Relaxed structures: Co3NiGeSi3

Shear strain was applied to Co3NiGeSi3 between [11-20] and [1-100]. The strain is the decrease of the right angle between them, in hundredths of a radian. Indices refer to the conventional cell of the ordered crystal (R3). Only the atoms relaxed in the strained cells.

Co3NiGeSi3 (R3), +0.75% shear strain between [11-20] and [1-100], relaxed in PBEsol (VASP):
8
Lattice="3.1432 1.8226 -2.5859 -0.0136 -3.6216 -2.5859 -3.1296 1.799 -2.5859" pbc="T T T"
Ge 0.001 -0.001 -6.533
Co -0.901 -1.317 -4.775
Co 1.585 -0.112 -4.776
Co -0.686 1.429 -4.773
Si 0.582 -1.457 -3.004
Si -1.554 0.216 -3.004
Si 0.975 1.24 -3.004
Ni -0.002 0.001 -1.162

Co3NiGeSi3 (R3), +1.5% shear strain between [11-20] and [1-100], relaxed in PBEsol (VASP):
8
Lattice="3.15 1.8343 -2.5859 -0.0272 -3.6216 -2.5859 -3.1228 1.7873 -2.5859" pbc="T T T"
Ge 0.001 -0.001 -6.533
Co -0.906 -1.32 -4.775
Co 1.585 -0.106 -4.778
Co -0.682 1.426 -4.772
Si 0.578 -1.455 -3.004
Si -1.552 0.211 -3.004
Si 0.981 1.243 -3.005
Ni -0.004 0.002 -1.162

Co3NiGeSi3 (R3), +2.25% shear strain between [11-20] and [1-100], relaxed in PBEsol (VASP):
8
Lattice="3.1568 1.8461 -2.5859 -0.0407 -3.6216 -2.5859 -3.116 1.7755 -2.5859" pbc="T T T"
Ge 0.002 -0.002 -6.533
Co -0.912 -1.323 -4.775
Co 1.585 -0.099 -4.779
Co -0.677 1.423 -4.771
Si 0.573 -1.454 -3.004
Si -1.55 0.205 -3.004
Si 0.986 1.246 -3.005
Ni -0.006 0.004 -1.162
